Relaxed structures: VCrB2

Biaxial strain was applied to VCrB2 in the (001) plane. Positive strain is tensile. Indices refer to the conventional cell of the ordered crystal (Amm2). The atoms and the rest of the lattice relaxed, so that the only stress is the imposed one.

VCrB2 (Amm2), +0.75% biaxial strain in the (001) plane, relaxed in r2SCAN (VASP):
{"group": "Amm2", "cell": {"a": 2.949, "b": 2.996, "c": 7.868}, "sites": [["B", "2a", 0, 0, 0.288], ["B", "2b", 0.5, 0, 0.4153], ["Cr", "2b", 0.5, 0, 0.7059], ["V", "2a", 0, 0, 0.9995]]}

VCrB2 (Amm2), +0.75% biaxial strain in the (001) plane, relaxed in PBEsol (VASP):
{"group": "Amm2", "cell": {"a": 2.936, "b": 2.982, "c": 7.843}, "sites": [["B", "2a", 0, 0, 0.2878], ["B", "2b", 0.5, 0, 0.4155], ["Cr", "2b", 0.5, 0, 0.7061], ["V", "2a", 0, 0, 0.9993]]}

VCrB2 (Amm2), +1.5% biaxial strain in the (001) plane, relaxed in r2SCAN (VASP):
{"group": "Amm2", "cell": {"a": 2.971, "b": 3.018, "c": 7.844}, "sites": [["B", "2a", 0, 0, 0.288], ["B", "2b", 0.5, 0, 0.4155], ["Cr", "2b", 0.5, 0, 0.7061], ["V", "2a", 0, 0, 0.9991]]}

VCrB2 (Amm2), +1.5% biaxial strain in the (001) plane, relaxed in PBEsol (VASP):
{"group": "Amm2", "cell": {"a": 2.958, "b": 3.004, "c": 7.816}, "sites": [["B", "2a", 0, 0, 0.2878], ["B", "2b", 0.5, 0, 0.4157], ["Cr", "2b", 0.5, 0, 0.7063], ["V", "2a", 0, 0, 0.9989]]}

VCrB2 (Amm2), +2.25% biaxial strain in the (001) plane, relaxed in r2SCAN (VASP):
{"group": "Amm2", "cell": {"a": 2.993, "b": 3.041, "c": 7.821}, "sites": [["B", "2a", 0, 0, 0.288], ["B", "2b", 0.5, 0, 0.4156], ["Cr", "2b", 0.5, 0, 0.7064], ["V", "2a", 0, 0, 0.9987]]}

VCrB2 (Amm2), +2.25% biaxial strain in the (001) plane, relaxed in PBEsol (VASP):
{"group": "Amm2", "cell": {"a": 2.98, "b": 3.026, "c": 7.792}, "sites": [["B", "2a", 0, 0, 0.2878], ["B", "2b", 0.5, 0, 0.4158], ["Cr", "2b", 0.5, 0, 0.7066], ["V", "2a", 0, 0, 0.9985]]}

VCrB2 (Amm2), +2.25% biaxial strain in the (001) plane, other dimensions held, relaxed in r2SCAN (VASP):
{"group": "Amm2", "cell": {"a": 2.993, "b": 3.041, "c": 7.895}, "sites": [["B", "2a", 0, 0, 0.2882], ["B", "2b", 0.5, 0, 0.4152], ["Cr", "2b", 0.5, 0, 0.7064], ["V", "2a", 0, 0, 0.9988]]}

VCrB2 (Amm2), +2.25% biaxial strain in the (001) plane, other dimensions held, relaxed in PBEsol (VASP):
{"group": "Amm2", "cell": {"a": 2.98, "b": 3.026, "c": 7.87}, "sites": [["B", "2a", 0, 0, 0.288], ["B", "2b", 0.5, 0, 0.4155], ["Cr", "2b", 0.5, 0, 0.7066], ["V", "2a", 0, 0, 0.9986]]}
